Relaxed structures: W2As3

One point defect at a time was put into W2As3: W vacancy (8-fold site); W vacancy (6-fold site); As-on-W antisite (6-fold site). The perfect cell has 30 atoms. Its lattice was held, and the atoms relaxed.

W2As3 (C2/m), relaxed in PBEsol (VASP):
{"group": "C2/m", "cell": {"a": 13.31, "b": 3.258, "c": 9.57, "beta": 124.52}, "sites": [["As", "4i", 0.0827, 0.5, 0.3122], ["As", "4i", 0.1057, 0, 0.6303], ["As", "4i", 0.1235, 0, 0.0471], ["W", "4i", 0.1525, 0.5, 0.8703], ["W", "4i", 0.247, 0, 0.3724]]}

A neutral W vacancy (8-fold site) in W2As3 (C2/m), 30-atom cell, relaxed in PBEsol (VASP):
29
Lattice="6.655 -4.8875 0.0182 6.655 4.8875 0.0182 1.2093 -4.8875 7.8883" pbc="T T T"
As 8.063 -1.61 0.405
As 1.519 0 0.412
As 8.063 1.61 0.405
W 3.933 -3.292 1.022
W 10.588 -1.595 1.04
As 6.064 -3.257 2.467
As 12.719 -1.63 2.485
As 6.03 0 2.485
As 9.913 -3.326 2.816
As 3.258 -1.562 2.798
W 7.911 -4.887 2.993
W 7.915 -1.625 2.969
As 9.891 0 2.957
W 7.915 1.625 2.969
As 11.246 -3.254 4.947
As 4.591 -1.633 4.929
W 6.58 -6.515 4.98
As 4.597 -4.887 5.029
W 6.58 -3.26 4.98
W 6.623 0 4.974
As 8.457 -4.887 5.467
As 1.785 -3.235 5.469
As 8.44 -1.653 5.488
W 10.639 -4.887 6.873
W 3.957 -3.211 6.864
W 10.612 -1.676 6.882
As 6.374 -6.39 7.582
As 13.23 -4.887 7.57
As 6.374 -3.385 7.582

A neutral W vacancy (6-fold site) in W2As3 (C2/m), 30-atom cell, relaxed in PBEsol (VASP):
29
Lattice="6.655 -4.8875 0.0182 6.655 4.8875 0.0182 1.2093 -4.8875 7.8883" pbc="T T T"
As 8.057 -1.629 0.408
As 1.432 0 0.39
As 8.057 1.629 0.408
W 3.92 0 1.028
W 3.953 -3.264 1.052
W 10.608 -1.623 1.07
As 6.143 -3.266 2.507
As 12.798 -1.622 2.525
As 6.026 0 2.478
As 9.779 -3.299 2.875
As 3.124 -1.588 2.857
W 7.921 -1.556 2.972
As 9.94 0 2.968
W 7.921 1.556 2.972
As 11.227 -3.274 4.942
As 4.572 -1.613 4.924
W 6.592 -6.548 4.972
As 4.687 -4.887 4.973
W 6.592 -3.227 4.972
W 6.567 0 4.973
As 1.819 -3.272 5.431
As 8.474 -1.615 5.449
As 8.389 -4.887 5.51
W 10.569 -4.887 6.87
W 3.967 -3.224 6.863
W 10.622 -1.663 6.881
As 13.113 -4.887 7.542
As 6.503 -6.539 7.55
As 6.503 -3.236 7.55

A neutral As-on-W antisite (6-fold site) in W2As3 (C2/m), 30-atom cell, relaxed in PBEsol (VASP):
30
Lattice="6.655 -4.8875 0.0182 6.655 4.8875 0.0182 1.2093 -4.8875 7.8883" pbc="T T T"
As 1.502 0 0.257
As 8.096 -1.642 0.403
As 8.096 1.642 0.403
W 3.965 0 0.946
W 3.958 -3.276 1.06
W 10.613 -1.611 1.078
As 6.031 -3.01 2.524
As 12.686 -1.877 2.542
As 6.025 0 2.473
As 9.777 -3.325 2.811
As 3.122 -1.563 2.793
W 7.969 -1.482 2.949
W 7.969 1.482 2.949
As 10.022 0 3
As 7.557 -4.887 3.231
As 11.19 -3.332 4.902
As 4.535 -1.555 4.884
W 6.591 -6.693 4.996
As 4.778 -4.887 4.999
W 6.591 -3.081 4.996
W 6.578 0 4.98
As 1.884 -3.3 5.391
As 8.539 -1.587 5.409
As 8.264 -4.887 5.753
W 4.024 -3.184 6.814
W 10.679 -1.704 6.832
W 10.573 -4.887 6.86
As 6.529 -6.589 7.547
As 13.117 -4.887 7.539
As 6.529 -3.186 7.547
